Ca2Pt2Sn (Immm)

The starting structure is a calculated one from the Alexandria database (agm002260717).

Structure relaxed by r2SCAN in our DFT code. Relaxed separately: the hybrid HSE06 (our DFT code).

Computing times, on virtual CPUs of a shared AMD EPYC server
Method | k-points | One run
r2SCAN (our DFT code) | 11×11×11 | 2.2 min on 1 CPU
TPSS (VASP) | 11×11×11 | not given
HSE12 (our DFT code) | 9×9×9 | 85 s on 8 CPUs
HSE06 (our DFT code) | 9×9×9 | 68 s on 8 CPUs
One run is the wall time to compute the 5-atom cell from scratch, at fixed geometry with those k-points, plus any analysis of its bands, orbitals and charges, which differs between methods.

The plasma energy is the unscreened one, from the bands' slopes on the Fermi surface, which was sampled on a fine grid of its own, and not on the k-mesh. It is not the plasmon's energy, which is shifted by transitions between bands. Among metals that have been measured, Drude fits to optical data mostly come within 10% of such values for simple and noble metals. They are up to about 40% lower for transition metals and their compounds, and lower still for strongly correlated ones. The mean over directions is a root mean square. Spin-orbit coupling can matter with Pt: in tests on metals with 5d elements, it lowered the plasma energy by 5% typically and 17% at most. The resistivity is only the part that phonons cause in a perfect, ordered crystal, by the Boltzmann equation with harmonic phonons and no thermal expansion. In tests, half of 74 compounds measured 1.1 to 2 times r2SCAN's value, or 1.2 to 2.1 times PBEsol's, in part from their defects. A quarter measured more, carbides often several times as much, and a few about a third less than was computed. Spin-orbit coupling is left out, and can matter with Pt: in tests with Ta, W, Re, Ir and Pt, leaving it out put the resistivity 4 to 36% low. The mean over directions is the inverse of the mean conductivity, and is near a polycrystal's value. HSE06 tends to make a metal's bands too wide and its moments too large, so a GGA is often nearer to measurement.

Method | Formation energy (eV/atom) | Volume per atom (Å³) | Resistivity from phonons at 300 K (mean over directions), in μΩ cm | Drude plasma energy (mean over directions), in eV
r2SCAN | −0.998 | 22.59 | 23.0 | 4.56
HSE06 | −0.999 | 22.75 | n/a | n/a

It has no band gap in r2SCAN, and the states at the Fermi level are mainly Sn p and Pt d. It has none in HSE12 or HSE06 either.

At 0 K, r2SCAN finds no imaginary vibration in a supercell of 320 atoms.

The crystal is orthorhombic (Immm). Its primitive cell in POSCAR format:
Ca2Pt2Sn
1.0
-2.2251 2.8693 4.4222
2.2251 -2.8693 4.4222
2.2251 2.8693 -4.4222
Ca Sn Pt
2 1 2
Direct
0.3013 0.3013 0
0.6987 0.6987 0
0 0.5 0.5
0.2659 0 0.2659
0.7341 0 0.7341